Ti4N2PAs (P-6m2)

Ti4N2PAs was derived from V4N2PAs (P-6m2) by replacing V by Ti.

Method
PBEsol: plane-wave DFT, gave the structure
MACE-MPA-0: machine-learned potential, relaxed for itself
r2SCAN: meta-GGA DFT, relaxed for itself

Computing times, on virtual CPUs of a shared Intel Xeon server
Method | k-points | One run
PBEsol | 14×14×3 | 59 s on 1 CPU
r2SCAN | 14×14×3 | 86 s on 1 CPU
HSE06 | 13×13×3 | 94 s on 6 CPUs
MACE-MPA-0 | n/a | under 1 s on 1 CPU
PBEsol+DMFT (w2dynamics) | 18×18×4 | not given
One run is the wall time to compute the 8-atom cell from scratch, at fixed geometry with those k-points, plus any analysis of its bands, orbitals and charges, which differs between methods. DMFT's k-points and times are for primitive cells, which can have fewer atoms, and one run covers its bands and all the iterations of its loop.

The formation energy's elemental references include orthorhombic P.

Properties
Property | Method and value
Formation energy (eV/atom) | PBEsol gives −1.513, MACE-MPA-0 gives −1.369, r2SCAN gives −1.510
Volume per atom (Å³) | PBEsol gives 12.17, MACE-MPA-0 gives 12.52, r2SCAN gives 12.48
Bulk modulus (GPa) | PBEsol gives 204, MACE-MPA-0 gives 212
Shear modulus (GPa) | PBEsol gives 126, MACE-MPA-0 gives 114
Debye temperature from elasticity (K) | PBEsol gives 685, MACE-MPA-0 gives 657
Highest TO phonon at Γ (cm⁻¹) | PBEsol gives 562, MACE-MPA-0 gives 498

It has no band gap in PBEsol. It has none in HSE06 either. Dynamical mean-field theory (PBEsol+DMFT in w2dynamics; U = 4.6 eV and J = 0.57 eV on Ti d; a static U of 2 eV on As p and 6 eV on N p and 2 eV on P p) describes the paramagnet at 600 K. Such results depend on U and J, and some true Mott insulators stay metals. The paramagnet is a Fermi liquid. It has a mass enhancement of 1.2 and no large unscreened d moment.

Stability
At 0 K, PBEsol finds no imaginary vibration at the zone centre.

Structure
data_Ti4N2PAs
_symmetry_space_group_name_H-M 'P-6m2'
_symmetry_Int_Tables_number 187
_cell_length_a 3.134
_cell_length_b 3.134
_cell_length_c 11.44
_cell_angle_alpha 90
_cell_angle_beta 90
_cell_angle_gamma 120
loop_
_atom_site_label
_atom_site_fract_x
_atom_site_fract_y
_atom_site_fract_z
N1 0.3333 0.6667 0.2546
P1 0 0 0.5
Ti1 0.6667 0.3333 0.3516
Ti2 0 0 0.1604
As1 0.6667 0.3333 0